Relaxed structures: C14H14Cl2HgN2O

Hydrostatic pressure was applied to C14H14Cl2HgN2O. The atoms and the lattice relaxed at each pressure.

C14H14Cl2HgN2O (P-1), relaxed in HSE06+D3 (VASP):
{"group": "P-1", "cell": {"a": 8.138, "b": 9.256, "c": 10.285, "alpha": 96.65, "beta": 96.95, "gamma": 92.71}, "sites": [["C", "2i", 0.1662, 0.8212, 0.9386], ["C", "2i", 0.1768, 0.3179, 0.3419], ["C", "2i", 0.177, 0.4127, 0.2477], ["C", "2i", 0.1823, 0.8997, 0.833], ["C", "2i", 0.1993, 0.5907, 0.0366], ["C", "2i", 0.2099, 0.6781, 0.9278], ["C", "2i", 0.2332, 0.0767, 0.4234], ["C", "2i", 0.2384, 0.1796, 0.322], ["C", "2i", 0.2407, 0.3717, 0.1293], ["C", "2i", 0.2414, 0.8352, 0.7216], ["C", "2i", 0.2826, 0.6899, 0.7183], ["C", "2i", 0.3026, 0.1405, 0.2044], ["C", "2i", 0.3041, 0.2349, 0.1095], ["C", "2i", 0.3668, 0.6807, 0.5045], ["Cl", "2i", 0.0309, 0.2432, 0.71], ["Cl", "2i", 0.4855, 0.7905, 0.2284], ["H", "2i", 0.1051, 0.0428, 0.4324], ["H", "2i", 0.1208, 0.8685, 0.0277], ["H", "2i", 0.1255, 0.5178, 0.2665], ["H", "2i", 0.1268, 0.3506, 0.4332], ["H", "2i", 0.1477, 0.0116, 0.8355], ["H", "2i", 0.1507, 0.6441, 0.1226], ["H", "2i", 0.2494, 0.7072, 0.4523], ["H", "2i", 0.2548, 0.8954, 0.6393], ["H", "2i", 0.2888, 0.1278, 0.5209], ["H", "2i", 0.2971, 0.979, 0.3962], ["H", "2i", 0.3534, 0.0349, 0.187], ["H", "2i", 0.3565, 0.2029, 0.0192], ["H", "2i", 0.4255, 0.6016, 0.442], ["H", "2i", 0.4495, 0.7783, 0.5316], ["Hg", "2i", 0.3023, 0.3738, 0.8057], ["N", "2i", 0.245, 0.4603, 0.0279], ["N", "2i", 0.2655, 0.6155, 0.8189], ["O", "2i", 0.3401, 0.6123, 0.6184]]}

C14H14Cl2HgN2O (P-1), relaxed in r2SCAN+D3(BJ) (our DFT code):
{"group": "P-1", "cell": {"a": 7.982, "b": 9.232, "c": 10.231, "alpha": 96.75, "beta": 97.48, "gamma": 93.3}, "sites": [["C", "2i", 0.163, 0.8249, 0.9372], ["C", "2i", 0.1767, 0.3184, 0.3425], ["C", "2i", 0.1771, 0.4146, 0.2487], ["C", "2i", 0.18, 0.9031, 0.8309], ["C", "2i", 0.1961, 0.5943, 0.0366], ["C", "2i", 0.208, 0.6815, 0.928], ["C", "2i", 0.2334, 0.076, 0.4226], ["C", "2i", 0.2384, 0.1797, 0.3211], ["C", "2i", 0.2408, 0.8383, 0.7193], ["C", "2i", 0.2413, 0.3744, 0.1292], ["C", "2i", 0.2833, 0.693, 0.7171], ["C", "2i", 0.3031, 0.1415, 0.2025], ["C", "2i", 0.3048, 0.2372, 0.1078], ["C", "2i", 0.3696, 0.6837, 0.503], ["Cl", "2i", 0.0343, 0.2427, 0.7076], ["Cl", "2i", 0.4821, 0.7917, 0.2301], ["H", "2i", 0.1024, 0.0426, 0.4319], ["H", "2i", 0.1166, 0.8721, 0.0263], ["H", "2i", 0.1261, 0.52, 0.268], ["H", "2i", 0.1268, 0.3499, 0.4346], ["H", "2i", 0.1442, 0.6464, 0.122], ["H", "2i", 0.1449, 0.015, 0.8329], ["H", "2i", 0.2491, 0.7092, 0.4507], ["H", "2i", 0.2546, 0.8983, 0.6364], ["H", "2i", 0.2917, 0.1273, 0.5209], ["H", "2i", 0.2963, 0.9778, 0.3944], ["H", "2i", 0.354, 0.0358, 0.1847], ["H", "2i", 0.3572, 0.2064, 0.0167], ["H", "2i", 0.4286, 0.6043, 0.4406], ["H", "2i", 0.4543, 0.782, 0.5316], ["Hg", "2i", 0.314, 0.3816, 0.8083], ["N", "2i", 0.2457, 0.4641, 0.0284], ["N", "2i", 0.2662, 0.619, 0.8191], ["O", "2i", 0.3429, 0.6144, 0.6182]]}

C14H14Cl2HgN2O (P-1), relaxed in rVV10 (our DFT code):
{"group": "P-1", "cell": {"a": 7.99, "b": 9.262, "c": 10.206, "alpha": 96.98, "beta": 97.45, "gamma": 93.04}, "sites": [["C", "2i", 0.1627, 0.8292, 0.9402], ["C", "2i", 0.1742, 0.3178, 0.3473], ["C", "2i", 0.1743, 0.4149, 0.2536], ["C", "2i", 0.1797, 0.9071, 0.8329], ["C", "2i", 0.1959, 0.5979, 0.0406], ["C", "2i", 0.208, 0.685, 0.9311], ["C", "2i", 0.2336, 0.074, 0.4261], ["C", "2i", 0.2372, 0.1788, 0.3248], ["C", "2i", 0.2395, 0.3756, 0.1329], ["C", "2i", 0.2412, 0.8416, 0.7202], ["C", "2i", 0.284, 0.6957, 0.7178], ["C", "2i", 0.3021, 0.1411, 0.2047], ["C", "2i", 0.3037, 0.2377, 0.1102], ["C", "2i", 0.3712, 0.6848, 0.5005], ["Cl", "2i", 0.0309, 0.24, 0.7029], ["Cl", "2i", 0.4813, 0.7979, 0.2304], ["H", "2i", 0.1025, 0.0419, 0.4381], ["H", "2i", 0.1161, 0.8774, 0.0301], ["H", "2i", 0.1222, 0.5206, 0.2736], ["H", "2i", 0.1237, 0.3488, 0.4405], ["H", "2i", 0.144, 0.0194, 0.8348], ["H", "2i", 0.1442, 0.6511, 0.1271], ["H", "2i", 0.2498, 0.7107, 0.4481], ["H", "2i", 0.255, 0.9015, 0.6367], ["H", "2i", 0.2948, 0.9745, 0.3952], ["H", "2i", 0.2959, 0.1238, 0.525], ["H", "2i", 0.3537, 0.0351, 0.1857], ["H", "2i", 0.3563, 0.207, 0.018], ["H", "2i", 0.4303, 0.6041, 0.4376], ["H", "2i", 0.4565, 0.7831, 0.5296], ["Hg", "2i", 0.3132, 0.3806, 0.8092], ["N", "2i", 0.2442, 0.4664, 0.0321], ["N", "2i", 0.267, 0.6221, 0.821], ["O", "2i", 0.3441, 0.6154, 0.6175]]}

C14H14Cl2HgN2O (P-1), at 3 GPa, relaxed in rVV10 (VASP):
{"group": "P-1", "cell": {"a": 7.636, "b": 9.105, "c": 9.55, "alpha": 100.01, "beta": 101.13, "gamma": 90.83}, "sites": [["C", "2i", 0.1491, 0.8514, 0.9405], ["C", "2i", 0.1641, 0.3208, 0.3506], ["C", "2i", 0.1644, 0.4235, 0.259], ["C", "2i", 0.1738, 0.9288, 0.8311], ["C", "2i", 0.1813, 0.6162, 0.0425], ["C", "2i", 0.198, 0.7037, 0.9305], ["C", "2i", 0.2284, 0.0661, 0.4153], ["C", "2i", 0.2319, 0.1784, 0.3183], ["C", "2i", 0.2356, 0.3875, 0.1321], ["C", "2i", 0.2423, 0.8584, 0.7132], ["C", "2i", 0.288, 0.7092, 0.7098], ["C", "2i", 0.3037, 0.1446, 0.1927], ["C", "2i", 0.3063, 0.247, 0.1008], ["C", "2i", 0.3926, 0.6901, 0.4864], ["Cl", "2i", 0.0366, 0.2401, 0.6781], ["Cl", "2i", 0.4855, 0.813, 0.2263], ["H", "2i", 0.0904, 0.0332, 0.4178], ["H", "2i", 0.0952, 0.9031, 0.0335], ["H", "2i", 0.1066, 0.5309, 0.2846], ["H", "2i", 0.1087, 0.3493, 0.4485], ["H", "2i", 0.1173, 0.6692, 0.1305], ["H", "2i", 0.1371, 0.0443, 0.834], ["H", "2i", 0.2593, 0.9171, 0.6267], ["H", "2i", 0.2672, 0.7127, 0.4183], ["H", "2i", 0.2919, 0.1126, 0.5277], ["H", "2i", 0.295, 0.9654, 0.3777], ["H", "2i", 0.3607, 0.0369, 0.1672], ["H", "2i", 0.3647, 0.2182, 0.0048], ["H", "2i", 0.4658, 0.6071, 0.4272], ["H", "2i", 0.4751, 0.7929, 0.5286], ["Hg", "2i", 0.3294, 0.3981, 0.8008], ["N", "2i", 0.2406, 0.4834, 0.0329], ["N", "2i", 0.2674, 0.6376, 0.8169], ["O", "2i", 0.3557, 0.6226, 0.6058]]}

C14H14Cl2HgN2O (P-1), at 3 GPa, relaxed in LDA (our DFT code):
{"group": "P-1", "cell": {"a": 7.464, "b": 8.917, "c": 9.368, "alpha": 100.21, "beta": 101.81, "gamma": 90.59}, "sites": [["C", "2i", 0.1461, 0.8545, 0.9382], ["C", "2i", 0.1623, 0.4211, 0.2573], ["C", "2i", 0.1642, 0.3176, 0.3499], ["C", "2i", 0.1704, 0.9309, 0.8268], ["C", "2i", 0.1794, 0.6174, 0.0426], ["C", "2i", 0.1961, 0.7052, 0.9296], ["C", "2i", 0.2337, 0.062, 0.4161], ["C", "2i", 0.2345, 0.3849, 0.1297], ["C", "2i", 0.2349, 0.174, 0.318], ["C", "2i", 0.2407, 0.8583, 0.709], ["C", "2i", 0.2884, 0.7077, 0.7078], ["C", "2i", 0.3076, 0.1399, 0.1914], ["C", "2i", 0.3076, 0.2432, 0.0984], ["C", "2i", 0.3936, 0.6872, 0.4866], ["Cl", "2i", 0.0399, 0.2427, 0.6763], ["Cl", "2i", 0.4847, 0.805, 0.2262], ["H", "2i", 0.0913, 0.9088, 0.0332], ["H", "2i", 0.0921, 0.0272, 0.4183], ["H", "2i", 0.1014, 0.5315, 0.2827], ["H", "2i", 0.108, 0.3456, 0.4504], ["H", "2i", 0.1139, 0.6712, 0.1333], ["H", "2i", 0.1323, 0.0497, 0.8276], ["H", "2i", 0.2577, 0.9169, 0.6194], ["H", "2i", 0.2641, 0.7098, 0.4148], ["H", "2i", 0.2983, 0.1115, 0.5322], ["H", "2i", 0.3032, 0.9586, 0.3788], ["H", "2i", 0.3674, 0.2146, 0.9998], ["H", "2i", 0.3679, 0.0294, 0.1667], ["H", "2i", 0.4703, 0.6035, 0.4255], ["H", "2i", 0.4776, 0.7937, 0.5289], ["Hg", "2i", 0.3291, 0.402, 0.8066], ["N", "2i", 0.2381, 0.4823, 0.0311], ["N", "2i", 0.267, 0.6371, 0.8165], ["O", "2i", 0.3582, 0.6213, 0.6054]]}
